Relaxed structures: NiSi2

In NiSi2, a fraction x of the Ni atoms was replaced by Co. Every composition used one cell of 12 atoms with 4 of these sites, and the atoms and the lattice relaxed.

CoNiSi4 (P4/mmm), relaxed in PBE:
{"group": "P4/mmm", "cell": {"a": 3.805, "c": 5.384}, "sites": [["Co", "1a", 0, 0, 0], ["Ni", "1d", 0.5, 0.5, 0.5], ["Si", "4i", 0, 0.5, 0.2457]]}
